Relaxed structures: H4MgZnO4

In H4MgZnO4, one Mg atom in 4 was replaced by Cu, Ga or Sb. All runs used one cell of 40 atoms, in which the atoms and the lattice relaxed.

Cu substituting for Mg in H4MgZnO4 (C2/m), 1 in 4, spin-polarized, relaxed in PBE+D3(BJ):
{"group": "P-1", "cell": {"a": 6.287, "b": 6.416, "c": 9.591, "alpha": 72.29, "beta": 80.59, "gamma": 60.69}, "sites": [["Cu", "1d", 0.5, 0, 0], ["H", "2i", 0.1356, 0.6068, 0.2174], ["H", "2i", 0.1583, 0.8592, 0.7172], ["H", "2i", 0.1912, 0.3383, 0.7181], ["H", "2i", 0.1994, 0.0541, 0.2145], ["H", "2i", 0.2788, 0.5417, 0.7738], ["H", "2i", 0.324, 0.2317, 0.2816], ["H", "2i", 0.3619, 0.959, 0.7854], ["H", "2i", 0.3812, 0.6716, 0.2816], ["Mg", "1e", 0.5, 0.5, 0], ["Mg", "2i", 0.0003, 0.2495, 0.5013], ["O", "2i", 0.1563, 0.3723, 0.616], ["O", "2i", 0.1587, 0.8724, 0.6136], ["O", "2i", 0.1664, 0.6224, 0.1129], ["O", "2i", 0.1828, 0.1097, 0.1084], ["O", "2i", 0.3175, 0.4313, 0.8719], ["O", "2i", 0.3308, 0.1458, 0.3849], ["O", "2i", 0.3321, 0.6453, 0.3846], ["O", "2i", 0.3515, 0.884, 0.8893], ["Zn", "1a", 0, 0, 0], ["Zn", "1c", 0, 0.5, 0], ["Zn", "2i", 0.4961, 0.2546, 0.4994]]}

Ga substituting for Mg in H4MgZnO4 (C2/m), 1 in 4, relaxed in PBE+D3(BJ):
{"group": "C2/m", "cell": {"a": 11.17, "b": 6.409, "c": 10.904, "beta": 120.59}, "sites": [["Ga", "2a", 0, 0, 0], ["H", "4i", 0.0194, 0.5, 0.713], ["H", "4i", 0.0286, 0, 0.716], ["H", "4i", 0.2244, 0, 0.7901], ["H", "4i", 0.2382, 0.5, 0.7871], ["H", "8j", 0.0277, 0.2313, 0.2146], ["H", "8j", 0.2251, 0.2624, 0.2874], ["Mg", "2b", 0, 0.5, 0], ["Mg", "4h", 0, 0.2505, 0.5], ["O", "4i", 0.0231, 0, 0.3872], ["O", "4i", 0.0259, 0.5, 0.3901], ["O", "4i", 0.2127, 0, 0.1083], ["O", "4i", 0.2169, 0.5, 0.1062], ["O", "8j", 0.0217, 0.2443, 0.8892], ["O", "8j", 0.2184, 0.2482, 0.6096], ["Zn", "4e", 0.25, 0.25, 0], ["Zn", "4i", 0.2495, 0, 0.4983]]}

Sb substituting for Mg in H4MgZnO4 (C2/m), 1 in 4, relaxed in PBE+D3(BJ):
{"group": "C2/m", "cell": {"a": 11.381, "b": 6.65, "c": 10.761, "beta": 121.71}, "sites": [["H", "4i", 0.0149, 0.5, 0.7148], ["H", "4i", 0.0234, 0, 0.7183], ["H", "4i", 0.2135, 0.5, 0.7821], ["H", "4i", 0.219, 0, 0.7769], ["H", "8j", 0.0192, 0.2512, 0.2169], ["H", "8j", 0.2228, 0.2567, 0.2844], ["Mg", "2b", 0, 0.5, 0], ["Mg", "4h", 0, 0.251, 0.5], ["O", "4i", 0.0241, 0, 0.3876], ["O", "4i", 0.0262, 0.5, 0.3906], ["O", "4i", 0.2218, 0.5, 0.1172], ["O", "4i", 0.2395, 0, 0.1116], ["O", "8j", 0.0345, 0.2833, 0.8868], ["O", "8j", 0.2191, 0.2487, 0.6097], ["Sb", "2a", 0, 0, 0], ["Zn", "4e", 0.25, 0.25, 0], ["Zn", "4i", 0.249, 0, 0.4967]]}
